Relaxed structures: Hf2ZrVN4

Hydrostatic pressure was applied to Hf2ZrVN4. The atoms and the lattice relaxed at each pressure.

Hf2ZrVN4 (Pmmm), spin-polarized, relaxed in PBEsol (VASP) (doubtful: the run may have ended in a false, metastable or unconverged electronic or spin state):
{"group": "Pmmm", "cell": {"a": 3.129, "b": 4.443, "c": 6.227}, "sites": [["Hf", "2q", 0, 0, 0.2576], ["N", "1b", 0.5, 0, 0], ["N", "1d", 0.5, 0, 0.5], ["N", "2r", 0, 0.5, 0.262], ["V", "1h", 0.5, 0.5, 0.5], ["Zr", "1f", 0.5, 0.5, 0]]}

Hf2ZrVN4 (Pmmm), spin-polarized, relaxed in HSE06 (our DFT code):
{"group": "Pmmm", "cell": {"a": 3.189, "b": 4.48, "c": 6.294}, "sites": [["Hf", "2q", 0, 0, 0.2568], ["N", "1b", 0.5, 0, 0], ["N", "1d", 0.5, 0, 0.5], ["N", "2r", 0, 0.5, 0.2539], ["V", "1h", 0.5, 0.5, 0.5], ["Zr", "1f", 0.5, 0.5, 0]]}

Hf2ZrVN4 (Pmmm), spin-polarized, relaxed in HISS (our DFT code):
{"group": "Pmmm", "cell": {"a": 3.186, "b": 4.472, "c": 6.31}, "sites": [["Hf", "2q", 0, 0, 0.256], ["N", "1b", 0.5, 0, 0], ["N", "1d", 0.5, 0, 0.5], ["N", "2r", 0, 0.5, 0.2512], ["V", "1h", 0.5, 0.5, 0.5], ["Zr", "1f", 0.5, 0.5, 0]]}

Hf2ZrVN4 (Pmmm), at 3 GPa, spin-polarized, relaxed in r2SCAN (our DFT code):
{"group": "Pmmm", "cell": {"a": 3.183, "b": 4.47, "c": 6.268}, "sites": [["Hf", "2q", 0, 0, 0.2566], ["N", "1b", 0.5, 0, 0], ["N", "1d", 0.5, 0, 0.5], ["N", "2r", 0, 0.5, 0.2577], ["V", "1h", 0.5, 0.5, 0.5], ["Zr", "1f", 0.5, 0.5, 0]]}

Hf2ZrVN4 (Pmmm), at 3 GPa, spin-polarized, relaxed in PBEsol (VASP) (doubtful: the run may have ended in a false, metastable or unconverged electronic or spin state):
{"group": "Pmmm", "cell": {"a": 3.118, "b": 4.428, "c": 6.206}, "sites": [["Hf", "2q", 0, 0, 0.2574], ["N", "1b", 0.5, 0, 0], ["N", "1d", 0.5, 0, 0.5], ["N", "2r", 0, 0.5, 0.2623], ["V", "1h", 0.5, 0.5, 0.5], ["Zr", "1f", 0.5, 0.5, 0]]}

Hf2ZrVN4 (Pmmm), at 3 GPa, spin-polarized, relaxed in HSE06 (our DFT code):
{"group": "Pmmm", "cell": {"a": 3.177, "b": 4.465, "c": 6.269}, "sites": [["Hf", "2q", 0, 0, 0.2568], ["N", "1b", 0.5, 0, 0], ["N", "1d", 0.5, 0, 0.5], ["N", "2r", 0, 0.5, 0.2544], ["V", "1h", 0.5, 0.5, 0.5], ["Zr", "1f", 0.5, 0.5, 0]]}

Hf2ZrVN4 (Pmmm), at 3 GPa, spin-polarized, relaxed in HISS (our DFT code):
{"group": "Pmmm", "cell": {"a": 3.175, "b": 4.457, "c": 6.284}, "sites": [["Hf", "2q", 0, 0, 0.2561], ["N", "1b", 0.5, 0, 0], ["N", "1d", 0.5, 0, 0.5], ["N", "2r", 0, 0.5, 0.2517], ["V", "1h", 0.5, 0.5, 0.5], ["Zr", "1f", 0.5, 0.5, 0]]}

Hf2ZrVN4 (Pmmm), at 6 GPa, spin-polarized, relaxed in r2SCAN (our DFT code):
{"group": "Pmmm", "cell": {"a": 3.172, "b": 4.454, "c": 6.244}, "sites": [["Hf", "2q", 0, 0, 0.2565], ["N", "1b", 0.5, 0, 0], ["N", "1d", 0.5, 0, 0.5], ["N", "2r", 0, 0.5, 0.2582], ["V", "1h", 0.5, 0.5, 0.5], ["Zr", "1f", 0.5, 0.5, 0]]}

Hf2ZrVN4 (Pmmm), at 6 GPa, spin-polarized, relaxed in PBEsol (VASP) (doubtful: the run may have ended in a false, metastable or unconverged electronic or spin state):
{"group": "Pmmm", "cell": {"a": 3.108, "b": 4.413, "c": 6.186}, "sites": [["Hf", "2q", 0, 0, 0.2573], ["N", "1b", 0.5, 0, 0], ["N", "1d", 0.5, 0, 0.5], ["N", "2r", 0, 0.5, 0.2626], ["V", "1h", 0.5, 0.5, 0.5], ["Zr", "1f", 0.5, 0.5, 0]]}

Hf2ZrVN4 (Pmmm), at 6 GPa, spin-polarized, relaxed in HSE06 (our DFT code):
{"group": "Pmmm", "cell": {"a": 3.166, "b": 4.45, "c": 6.245}, "sites": [["Hf", "2q", 0, 0, 0.2567], ["N", "1b", 0.5, 0, 0], ["N", "1d", 0.5, 0, 0.5], ["N", "2r", 0, 0.5, 0.2549], ["V", "1h", 0.5, 0.5, 0.5], ["Zr", "1f", 0.5, 0.5, 0]]}

Hf2ZrVN4 (Pmmm), at 6 GPa, spin-polarized, relaxed in HISS (our DFT code):
{"group": "Pmmm", "cell": {"a": 3.165, "b": 4.443, "c": 6.259}, "sites": [["Hf", "2q", 0, 0, 0.2563], ["N", "1b", 0.5, 0, 0], ["N", "1d", 0.5, 0, 0.5], ["N", "2r", 0, 0.5, 0.2522], ["V", "1h", 0.5, 0.5, 0.5], ["Zr", "1f", 0.5, 0.5, 0]]}

Hf2ZrVN4 (Pmmm), at 9 GPa, spin-polarized, relaxed in r2SCAN (our DFT code):
{"group": "Pmmm", "cell": {"a": 3.161, "b": 4.44, "c": 6.221}, "sites": [["Hf", "2q", 0, 0, 0.2564], ["N", "1b", 0.5, 0, 0], ["N", "1d", 0.5, 0, 0.5], ["N", "2r", 0, 0.5, 0.2587], ["V", "1h", 0.5, 0.5, 0.5], ["Zr", "1f", 0.5, 0.5, 0]]}

Hf2ZrVN4 (Pmmm), at 9 GPa, spin-polarized, relaxed in PBEsol (VASP) (doubtful: the cells may be in different spin or electronic states, so their differences needn't come from the stated change):
{"group": "Pmmm", "cell": {"a": 3.097, "b": 4.405, "c": 6.173}, "sites": [["Hf", "2q", 0, 0, 0.2568], ["N", "1b", 0.5, 0, 0], ["N", "1d", 0.5, 0, 0.5], ["N", "2r", 0, 0.5, 0.2634], ["V", "1h", 0.5, 0.5, 0.5], ["Zr", "1f", 0.5, 0.5, 0]]}

Hf2ZrVN4 (Pmmm), at 9 GPa, spin-polarized, relaxed in HSE06 (our DFT code):
{"group": "Pmmm", "cell": {"a": 3.155, "b": 4.435, "c": 6.221}, "sites": [["Hf", "2q", 0, 0, 0.2567], ["N", "1b", 0.5, 0, 0], ["N", "1d", 0.5, 0, 0.5], ["N", "2r", 0, 0.5, 0.2554], ["V", "1h", 0.5, 0.5, 0.5], ["Zr", "1f", 0.5, 0.5, 0]]}

Hf2ZrVN4 (Pmmm), at 9 GPa, spin-polarized, relaxed in HISS (our DFT code):
{"group": "Pmmm", "cell": {"a": 3.154, "b": 4.429, "c": 6.235}, "sites": [["Hf", "2q", 0, 0, 0.2564], ["N", "1b", 0.5, 0, 0], ["N", "1d", 0.5, 0, 0.5], ["N", "2r", 0, 0.5, 0.2526], ["V", "1h", 0.5, 0.5, 0.5], ["Zr", "1f", 0.5, 0.5, 0]]}

Hf2ZrVN4 (Pmmm), at 12 GPa, spin-polarized, relaxed in r2SCAN (our DFT code):
{"group": "Pmmm", "cell": {"a": 3.151, "b": 4.426, "c": 6.199}, "sites": [["Hf", "2q", 0, 0, 0.2564], ["N", "1b", 0.5, 0, 0], ["N", "1d", 0.5, 0, 0.5], ["N", "2r", 0, 0.5, 0.2591], ["V", "1h", 0.5, 0.5, 0.5], ["Zr", "1f", 0.5, 0.5, 0]]}

Hf2ZrVN4 (Pmmm), at 12 GPa, spin-polarized, relaxed in PBEsol (VASP) (doubtful: the cells may be in different spin or electronic states, so their differences needn't come from the stated change):
{"group": "Pmmm", "cell": {"a": 3.089, "b": 4.386, "c": 6.148}, "sites": [["Hf", "2q", 0, 0, 0.257], ["N", "1b", 0.5, 0, 0], ["N", "1d", 0.5, 0, 0.5], ["N", "2r", 0, 0.5, 0.2632], ["V", "1h", 0.5, 0.5, 0.5], ["Zr", "1f", 0.5, 0.5, 0]]}

Hf2ZrVN4 (Pmmm), at 12 GPa, spin-polarized, relaxed in HSE06 (our DFT code):
{"group": "Pmmm", "cell": {"a": 3.146, "b": 4.421, "c": 6.198}, "sites": [["Hf", "2q", 0, 0, 0.2566], ["N", "1b", 0.5, 0, 0], ["N", "1d", 0.5, 0, 0.5], ["N", "2r", 0, 0.5, 0.2558], ["V", "1h", 0.5, 0.5, 0.5], ["Zr", "1f", 0.5, 0.5, 0]]}

Hf2ZrVN4 (Pmmm), at 12 GPa, spin-polarized, relaxed in HISS (our DFT code):
{"group": "Pmmm", "cell": {"a": 3.144, "b": 4.415, "c": 6.213}, "sites": [["Hf", "2q", 0, 0, 0.2565], ["N", "1b", 0.5, 0, 0], ["N", "1d", 0.5, 0, 0.5], ["N", "2r", 0, 0.5, 0.253], ["V", "1h", 0.5, 0.5, 0.5], ["Zr", "1f", 0.5, 0.5, 0]]}
